Relaxed structures: GaAs

In GaAs, one Ga atom in 16 was replaced by Al or Pb. All runs used one cell of 32 atoms, in which the atoms and the lattice relaxed.

Al substituting for Ga in GaAs (F-43m), 1 in 16, relaxed in PBEsol (GPAW):
{"group": "I-43m", "cell": {"a": 11.38}, "sites": [["Al", "2a", 0, 0, 0], ["As", "8c", 0.1248, 0.1248, 0.1248], ["As", "24g", 0.125, 0.125, 0.625], ["Ga", "6b", 0, 0, 0.5], ["Ga", "24g", 0.0001, 0.25, 0.25]]}

Pb substituting for Ga in GaAs (F-43m), 1 in 16, relaxed in PBEsol (GPAW):
{"group": "I-43m", "cell": {"a": 11.489}, "sites": [["As", "8c", 0.1368, 0.1368, 0.1368], ["As", "24g", 0.1234, 0.1234, 0.6253], ["Ga", "6b", 0, 0, 0.5], ["Ga", "24g", 0.0006, 0.2535, 0.7465], ["Pb", "2a", 0, 0, 0]]}
